In6Ga4As3P5Sb2 (Cm)

In6Ga4As3P5Sb2 was built from In3Ga2P4Sb (R3m; itself made from InP by substitution) by replacing 37.5% of the P by As in an ordered pattern.

Method
Structure relaxed by r2SCAN in the program VASP. Relaxed separately: PBEsol (VASP).

Computing times, on virtual CPUs of a shared Intel Xeon server
Method | k-points | One run
r2SCAN (VASP) | 5×3×5 | 3.4 min on 12 CPUs
PBEsol (VASP) | 5×3×5 | 2.8 min on 8 CPUs
MS0 (VASP) | 5×3×5 | 6.7 min on 6 CPUs
One run is the wall time to compute the 20-atom cell from scratch, at fixed geometry with those k-points, plus any analysis of its bands, orbitals and charges, which differs between methods.

The formation energy's elemental references include orthorhombic P.

Structure
The crystal is monoclinic (Cm). Its primitive cell in POSCAR format:
In6Ga4As3P5Sb2
1.0
2.0941 -3.6271 0
6.2541 3.6108 -0.0082
-2.1064 1.202 17.2168
P As Ga In Sb
5 3 4 6 2
Direct
0.9266 0.9745 0.8532
0.4263 0.4757 0.8526
0.838 0.2781 0.676
0.1173 0.374 0.2347
0.0156 0.671 0.0312
0.3367 0.7796 0.6734
0.6186 0.8715 0.2371
0.5161 0.1719 0.0323
0.9955 0.9916 0.991
0.4951 0.504 0.9903
0.9073 0.3023 0.8147
0.408 0.8022 0.816
0.3118 0.112 0.6235
0.8113 0.5956 0.6225
0.6943 0.8973 0.3885
0.1905 0.4003 0.3809
0.09 0.6927 0.18
0.5923 0.2021 0.1846
0.2296 0.0827 0.4593
0.7292 0.571 0.4584

Properties
Method | Formation energy (eV/atom) | Volume per atom (Å³)
r2SCAN | −0.301 | 26.03
PBEsol | −0.158 | 25.73

It has no band gap in r2SCAN. The hybrid HSE06 in the program VASP has no result, as it failed a test of convergence. The tight-binding model GFN1-xTB has no result, as it failed a test of convergence.

Stability
At 0 K, the machine-learned potential SevenNet-l3i5+D3(BJ) finds no imaginary vibration in a supercell of 40 atoms. Its r2SCAN energy of mixing from In3Ga2P4Sb and In3Ga2As4Sb in the R3m structure is +6 meV/atom.